Relaxed structures: La3FeInS7

In La3FeInS7, every La atom was replaced by Y or Nd. Each began in the structure of La3FeInS7, and the atoms and the lattice relaxed within its symmetry.

La3FeInS7 (P63), spin-polarized, not the ground state, unstable to distortion according to a learned potential, relaxed in PBEsol:
{"group": "P6_3", "cell": {"a": 10.01, "c": 6.247}, "sites": [["Fe", "2a", 0, 0, 0.3109], ["In", "2b", "1/3", "2/3", 0.4218], ["La", "6c", 0.1534, 0.3732, 0.9962], ["S", "2b", "1/3", "2/3", 0.8051], ["S", "6c", 0.0773, 0.5634, 0.2575], ["S", "6c", 0.0946, 0.2246, 0.5724]]}

La3FeInS7 (P63), spin-polarized, not the ground state, unstable to distortion according to a learned potential, relaxed in r2SCAN (doubtful: the run may have ended in a false, metastable or unconverged electronic or spin state):
{"group": "P6_3", "cell": {"a": 10.128, "c": 6.428}, "sites": [["Fe", "2a", 0, 0, 0.3058], ["In", "2b", "1/3", "2/3", 0.4235], ["La", "6c", 0.1532, 0.3744, 0.9939], ["S", "2b", "1/3", "2/3", 0.7985], ["S", "6c", 0.0818, 0.5655, 0.2575], ["S", "6c", 0.0954, 0.2251, 0.578]]}

Y3FeInS7 (P63), relaxed in r2SCAN:
{"group": "P6_3", "cell": {"a": 9.577, "c": 6.31}, "sites": [["Fe", "2a", 0, 0, 0.3371], ["In", "2b", "1/3", "2/3", 0.4232], ["S", "2b", "1/3", "2/3", 0.8015], ["S", "6c", 0.0752, 0.5625, 0.2413], ["S", "6c", 0.0961, 0.2165, 0.5922], ["Y", "6c", 0.1557, 0.3724, 0.9846]]}

Y3FeInS7 (P63), held on the lattice of La3FeInS7, spin-polarized, relaxed in PBEsol:
{"group": "P6_3", "cell": {"a": 10.032, "c": 6.216}, "sites": [["Fe", "2a", 0, 0, 0.3431], ["In", "2b", "1/3", "2/3", 0.4133], ["S", "2b", "1/3", "2/3", 0.8012], ["S", "6c", 0.0858, 0.5864, 0.2279], ["S", "6c", 0.1077, 0.226, 0.6074], ["Y", "6c", 0.1402, 0.3776, 0.9842]]}
